Relaxed structures: MgCd2Sc6In3

In MgCd2Sc6In3, every In atom was replaced by Al, Ga or Pb. Each began in the structure of MgCd2Sc6In3, and the atoms and the lattice relaxed within its symmetry.

MgCd2Sc6In3 (C2/m), relaxed in r2SCAN+SOC (our DFT code):
{"group": "C2/m", "cell": {"a": 10.017, "b": 7.069, "c": 7.905, "beta": 108.12}, "sites": [["Cd", "4i", 0.1757, 0.5, 0.6774], ["In", "2b", 0, 0.5, 0], ["In", "4i", 0.1612, 0, 0.6704], ["Mg", "2a", 0, 0, 0], ["Sc", "4e", 0.25, 0.25, 0], ["Sc", "8j", 0.0852, 0.2566, 0.3381]]}

MgCd2Sc6In3 (C2/m), relaxed in mBEEF (VASP):
{"group": "C2/m", "cell": {"a": 10.047, "b": 7.06, "c": 7.922, "beta": 108.11}, "sites": [["Cd", "4i", 0.1784, 0.5, 0.675], ["In", "2b", 0, 0.5, 0], ["In", "4i", 0.1638, 0, 0.6681], ["Mg", "2a", 0, 0, 0], ["Sc", "4e", 0.25, 0.25, 0], ["Sc", "8j", 0.0815, 0.2567, 0.3353]]}

MgCd2Sc6In3 (C2/m), relaxed in HSE06 (our DFT code):
{"group": "C2/m", "cell": {"a": 10.036, "b": 7.074, "c": 7.921, "beta": 108.17}, "sites": [["Cd", "4i", 0.1736, 0.5, 0.6761], ["In", "2b", 0, 0.5, 0], ["In", "4i", 0.1612, 0, 0.67], ["Mg", "2a", 0, 0, 0], ["Sc", "4e", 0.25, 0.25, 0], ["Sc", "8j", 0.0856, 0.2553, 0.337]]}

MgCd2Sc6Al3 (C2/m), relaxed in PBEsol (our DFT code):
{"group": "C2/m", "cell": {"a": 9.677, "b": 6.883, "c": 7.668, "beta": 108.76}, "sites": [["Al", "2b", 0, 0.5, 0], ["Al", "4i", 0.1632, 0, 0.6691], ["Cd", "4i", 0.1744, 0.5, 0.6753], ["Mg", "2a", 0, 0, 0], ["Sc", "4e", 0.25, 0.25, 0], ["Sc", "8j", 0.0838, 0.2541, 0.3358]]}

MgCd2Sc6Al3 (C2/m), relaxed in r2SCAN+SOC (our DFT code):
{"group": "C2/m", "cell": {"a": 9.763, "b": 6.942, "c": 7.735, "beta": 108.76}, "sites": [["Al", "2b", 0, 0.5, 0], ["Al", "4i", 0.1628, 0, 0.6693], ["Cd", "4i", 0.1746, 0.5, 0.6757], ["Mg", "2a", 0, 0, 0], ["Sc", "4e", 0.25, 0.25, 0], ["Sc", "8j", 0.084, 0.2543, 0.336]]}

MgCd2Sc6Al3 (C2/m), relaxed in HSE06 (our DFT code):
{"group": "C2/m", "cell": {"a": 9.776, "b": 6.943, "c": 7.744, "beta": 108.75}, "sites": [["Al", "2b", 0, 0.5, 0], ["Al", "4i", 0.1628, 0, 0.669], ["Cd", "4i", 0.173, 0.5, 0.6745], ["Mg", "2a", 0, 0, 0], ["Sc", "4e", 0.25, 0.25, 0], ["Sc", "8j", 0.0843, 0.2533, 0.335]]}

MgCd2Sc6Ga3 (C2/m), relaxed in PBEsol (our DFT code):
{"group": "C2/m", "cell": {"a": 9.625, "b": 6.799, "c": 7.604, "beta": 108.22}, "sites": [["Cd", "4i", 0.173, 0.5, 0.6755], ["Ga", "2b", 0, 0.5, 0], ["Ga", "4i", 0.1617, 0, 0.671], ["Mg", "2a", 0, 0, 0], ["Sc", "4e", 0.25, 0.25, 0], ["Sc", "8j", 0.0849, 0.2543, 0.3364]]}

MgCd2Sc6Ga3 (C2/m), relaxed in r2SCAN+SOC (our DFT code):
{"group": "C2/m", "cell": {"a": 9.716, "b": 6.859, "c": 7.675, "beta": 108.2}, "sites": [["Cd", "4i", 0.1735, 0.5, 0.676], ["Ga", "2b", 0, 0.5, 0], ["Ga", "4i", 0.1614, 0, 0.6713], ["Mg", "2a", 0, 0, 0], ["Sc", "4e", 0.25, 0.25, 0], ["Sc", "8j", 0.085, 0.2547, 0.3367]]}

MgCd2Sc6Ga3 (C2/m), relaxed in HSE06 (our DFT code):
{"group": "C2/m", "cell": {"a": 9.742, "b": 6.867, "c": 7.699, "beta": 108.29}, "sites": [["Cd", "4i", 0.1716, 0.5, 0.6749], ["Ga", "2b", 0, 0.5, 0], ["Ga", "4i", 0.1613, 0, 0.6708], ["Mg", "2a", 0, 0, 0], ["Sc", "4e", 0.25, 0.25, 0], ["Sc", "8j", 0.0854, 0.2536, 0.3356]]}

MgCd2Sc6Pb3 (C2/m), relaxed in PBEsol (our DFT code):
{"group": "C2/m", "cell": {"a": 10.665, "b": 6.455, "c": 7.731, "beta": 94.3}, "sites": [["Cd", "4i", 0.1659, 0.5, 0.6701], ["Mg", "2a", 0, 0, 0], ["Pb", "2b", 0, 0.5, 0], ["Pb", "4i", 0.1619, 0, 0.6733], ["Sc", "4e", 0.25, 0.25, 0], ["Sc", "8j", 0.0867, 0.2524, 0.3384]]}

MgCd2Sc6Pb3 (C2/m), relaxed in r2SCAN+SOC (our DFT code):
{"group": "C2/m", "cell": {"a": 10.711, "b": 6.544, "c": 7.8, "beta": 94.99}, "sites": [["Cd", "4i", 0.1655, 0.5, 0.6708], ["Mg", "2a", 0, 0, 0], ["Pb", "2b", 0, 0.5, 0], ["Pb", "4i", 0.1607, 0, 0.6751], ["Sc", "4e", 0.25, 0.25, 0], ["Sc", "8j", 0.0875, 0.2525, 0.3389]]}

MgCd2Sc6Pb3 (C2/m), relaxed in mBEEF (VASP):
{"group": "C2/m", "cell": {"a": 10.732, "b": 6.566, "c": 7.83, "beta": 95.48}, "sites": [["Cd", "4i", 0.1639, 0.5, 0.6701], ["Mg", "2a", 0, 0, 0], ["Pb", "2b", 0, 0.5, 0], ["Pb", "4i", 0.1601, 0, 0.6757], ["Sc", "4e", 0.25, 0.25, 0], ["Sc", "8j", 0.0885, 0.2513, 0.3393]]}

MgCd2Sc6Pb3 (C2/m), relaxed in HSE06 (our DFT code):
{"group": "C2/m", "cell": {"a": 10.746, "b": 6.565, "c": 7.808, "beta": 94.77}, "sites": [["Cd", "4i", 0.1657, 0.5, 0.6702], ["Mg", "2a", 0, 0, 0], ["Pb", "2b", 0, 0.5, 0], ["Pb", "4i", 0.1617, 0, 0.6739], ["Sc", "4e", 0.25, 0.25, 0], ["Sc", "8j", 0.0865, 0.252, 0.3381]]}

MgCd2Sc6Al3 (C2/m), held on the lattice of MgCd2Sc6In3, relaxed in r2SCAN (our DFT code):
{"group": "C2/m", "cell": {"a": 10.021, "b": 7.071, "c": 7.907, "beta": 108.11}, "sites": [["Al", "2b", 0, 0.5, 0], ["Al", "4i", 0.1626, 0, 0.6699], ["Cd", "4i", 0.1748, 0.5, 0.6764], ["Mg", "2a", 0, 0, 0], ["Sc", "4e", 0.25, 0.25, 0], ["Sc", "8j", 0.0844, 0.255, 0.337]]}

MgCd2Sc6Al3 (C2/m), held on the lattice of MgCd2Sc6In3, relaxed in PBEsol (our DFT code):
{"group": "C2/m", "cell": {"a": 9.918, "b": 6.999, "c": 7.826, "beta": 108.07}, "sites": [["Al", "2b", 0, 0.5, 0], ["Al", "4i", 0.1629, 0, 0.6696], ["Cd", "4i", 0.1749, 0.5, 0.6762], ["Mg", "2a", 0, 0, 0], ["Sc", "4e", 0.25, 0.25, 0], ["Sc", "8j", 0.0841, 0.255, 0.3369]]}

MgCd2Sc6Al3 (C2/m), held on the lattice of MgCd2Sc6In3, relaxed in r2SCAN+SOC (our DFT code):
{"group": "C2/m", "cell": {"a": 10.017, "b": 7.069, "c": 7.904, "beta": 108.1}, "sites": [["Al", "2b", 0, 0.5, 0], ["Al", "4i", 0.1626, 0, 0.6699], ["Cd", "4i", 0.1749, 0.5, 0.6765], ["Mg", "2a", 0, 0, 0], ["Sc", "4e", 0.25, 0.25, 0], ["Sc", "8j", 0.0843, 0.255, 0.3371]]}

MgCd2Sc6Al3 (C2/m), held on the lattice of MgCd2Sc6In3, relaxed in HSE06 (our DFT code):
{"group": "C2/m", "cell": {"a": 10.037, "b": 7.073, "c": 7.921, "beta": 108.15}, "sites": [["Al", "2b", 0, 0.5, 0], ["Al", "4i", 0.1627, 0, 0.6696], ["Cd", "4i", 0.1733, 0.5, 0.6753], ["Mg", "2a", 0, 0, 0], ["Sc", "4e", 0.25, 0.25, 0], ["Sc", "8j", 0.0845, 0.2541, 0.3361]]}
